Trigonal Fe7Ni2 from first principles

This crystal was modelled from Co7Ni2 (P-31m) by replacing Co by Fe.

Method
Our DFT code relaxed the cell in r2SCAN, with our DFT code's soft PAW datasets, plane waves to 500 eV, Gaussian smearing of 0.1 eV. That geometry also served for PBEsol+SOC (VASP). A copy was also relaxed with the hybrid HSE06 (our DFT code).

Computing times, on virtual CPUs of a shared AMD EPYC server
Method | k-points | One run
r2SCAN (our DFT code) | 9×9×6 | 2.6 min on 1 CPU
PBEsol+SOC (VASP) | 9×9×6 | not given
v2-sregTM (VASP) | 9×9×6 | not given
r2SCAN+rVV10 (our DFT code) | 9×9×6 | 85 s on 1 CPU
HSE06 (our DFT code) | 9×9×6 | 78 s on 16 CPUs
HISS (our DFT code) | 9×9×6 | 1.7 min on 16 CPUs
PBEsol+DMFT (w2dynamics) | 10×10×6 | not given
One run is the wall time to compute the 9-atom cell from scratch, at fixed geometry with those k-points, plus any analysis of its bands, orbitals and charges, which differs between methods. DMFT's k-points and times are for primitive cells, which can have fewer atoms, and one run covers its bands and all the iterations of its loop.

r2SCAN tends to overstate a metal's moments. HSE06 tends to make a metal's bands too wide and its moments too large, so a GGA is often nearer to measurement. The density of states is a broadened average over interpolated bands, and can be 20% or more from the value at the Fermi level itself. The spins were started parallel, and another order may lie lower.

Structure
The crystal is trigonal (P-31m). Its primitive cell in extended XYZ format, in Å:
9
Lattice="4.5055 0 0 -2.2528 3.9019 0 0 0 6.0234" pbc="T T T"
Fe 0 0 0
Fe 1.508 0 1.989
Fe 2.998 0 4.034
Fe -0.754 1.306 1.989
Fe -1.499 2.596 4.034
Fe 1.499 2.596 1.989
Fe 0.754 1.306 4.034
Ni 0 2.601 0
Ni 2.253 1.301 0

Properties
Method | Formation energy (eV/atom) | Spin moment per atom (μB) | Volume per atom (Å³) | Density of states at E_F (states/eV per atom)
r2SCAN | 0.034 | 2.36 | 11.77 | 0.58
HSE06 | −0.048 | 2.54 | 12.34 | 0.33
PBEsol+SOC | n/a | 2.17 | n/a | 0.94

It has no band gap in r2SCAN, and the states at the Fermi level are mainly Fe d. It has none in HSE06 or HISS either. All-electron LDA in the program FLEUR disagrees on the density of states at E_F, giving 1.34 states/eV per atom. LDA in the program VASP disagrees on the density of states at E_F, giving 1.25 states/eV per atom. Dynamical mean-field theory (PBEsol+DMFT in w2dynamics; U = 6.6 eV and J = 0.82 eV on Fe d; U = 8.5 eV and J = 0.93 eV on Ni d) describes the paramagnet at 600 K. Such results depend on U and J. The paramagnet is a metal whose carriers scatter off the localised d electrons of Fe, so no mass enhancement is given. It has unscreened d moments of up to 2.1 μB.

Stability
At 0 K, r2SCAN finds almost no stiffness against one strain. In r2SCAN it is unstable against its elements.